Nb6InSn (Pm-3)

The starting structure is that of Nb3Sn (Pm-3n), with 1/2 of the Sn replaced by In in one ordered arrangement.

How was it computed?
PBEsol: plane-wave DFT (VASP), gave the structure
MACE-MPA-0: machine-learned potential, relaxed for itself

Computing times, on virtual CPUs of a shared server
Method | k-points | One run
PBEsol (VASP) | 8×8×8 | 3.3 min on 1 CPU
MACE-MPA-0 | n/a | under 1 s on 1 CPU
One run is the wall time to compute the 8-atom cell from scratch, at fixed geometry with those k-points, plus any analysis of its bands, orbitals and charges, which differs between methods.

The density of states is a broadened average over interpolated bands, and can be 20% or more from the value at the Fermi level itself.

Where are the atoms?
data_Nb6InSn
_symmetry_space_group_name_H-M 'Pm-3'
_symmetry_Int_Tables_number 200
_cell_length_a 5.256
_cell_length_b 5.256
_cell_length_c 5.256
_cell_angle_alpha 90
_cell_angle_beta 90
_cell_angle_gamma 90
loop_
_atom_site_label
_atom_site_fract_x
_atom_site_fract_y
_atom_site_fract_z
Nb1 0 0.2471 0.5
In1 0.5 0.5 0.5
Sn1 0 0 0

What does the calculation predict?
Property | Method and value
Formation energy (eV/atom) | PBEsol gives −0.116, MACE-MPA-0 gives −0.102
Volume per atom (Å³) | PBEsol gives 18.16, MACE-MPA-0 gives 19.03
Bulk modulus (GPa) | MACE-MPA-0 gives 122
Density of states at E_F (states/eV per atom) | PBEsol gives 1.47

It has no band gap in PBEsol, and the states at the Fermi level are mainly Nb d.

What is known of its stability?
At 0 K, MACE-MPA-0 finds no imaginary vibration in a supercell of 64 atoms.